Relaxed structures: TaW

Films of TaW with (100) faces were cut to different thicknesses. Each has the bulk's composition, and bare surfaces. The in-plane lattice was held at the bulk's, and all atoms relaxed.

TaW (Cmmm), relaxed in LDA:
{"group": "Cmmm", "cell": {"a": 3.184, "b": 4.542, "c": 4.466}, "sites": [["Ta", "2c", 0, 0.5, 0.5], ["W", "2a", 0, 0, 0]]}

The (100) surface of TaW (Cmmm), 6.4 Å film, relaxed in LDA:
8
Lattice="4.4663 0 0 0 4.5418 0 0 0 17.7753" pbc="T T F"
Ta 2.233 0 6.554
W 0 2.271 6.725
W 0 0 8.011
Ta 2.233 2.271 8.071
Ta 2.233 0 9.704
W 0 2.271 9.764
W 0 0 11.051
Ta 2.233 2.271 11.221

The (100) surface of TaW (Cmmm), 8.0 Å film, relaxed in LDA:
10
Lattice="4.4663 0 0 0 4.5418 0 0 0 19.3671" pbc="T T F"
Ta 2.233 0 6.58
W 0 2.271 6.757
W 0 0 8.057
Ta 2.233 2.271 8.06
Ta 2.233 0 9.684
W 0 2.271 9.684
W 0 0 11.31
Ta 2.233 2.271 11.307
W 0 2.271 12.61
Ta 2.233 0 12.787

The (100) surface of TaW (Cmmm), 9.6 Å film, relaxed in LDA:
12
Lattice="4.4663 0 0 0 4.5418 0 0 0 20.9588" pbc="T T F"
Ta 2.233 0 6.554
W 0 2.271 6.733
W 0 0 8.05
Ta 2.233 2.271 8.084
Ta 2.233 0 9.64
W 0 2.271 9.679
W 0 0 11.279
Ta 2.233 2.271 11.319
Ta 2.233 0 12.875
W 0 2.271 12.909
W 0 0 14.226
Ta 2.233 2.271 14.405

The (100) surface of TaW (Cmmm), 11.1 Å film, relaxed in LDA:
14
Lattice="4.4663 0 0 0 4.5418 0 0 0 22.5506" pbc="T T F"
Ta 2.233 0 6.562
W 0 2.271 6.734
W 0 0 8.046
Ta 2.233 2.271 8.069
Ta 2.233 0 9.68
W 0 2.271 9.708
W 0 0 11.275
Ta 2.233 2.271 11.275
W 0 2.271 12.843
Ta 2.233 0 12.871
W 0 0 14.504
Ta 2.233 2.271 14.481
W 0 2.271 15.816
Ta 2.233 0 15.988
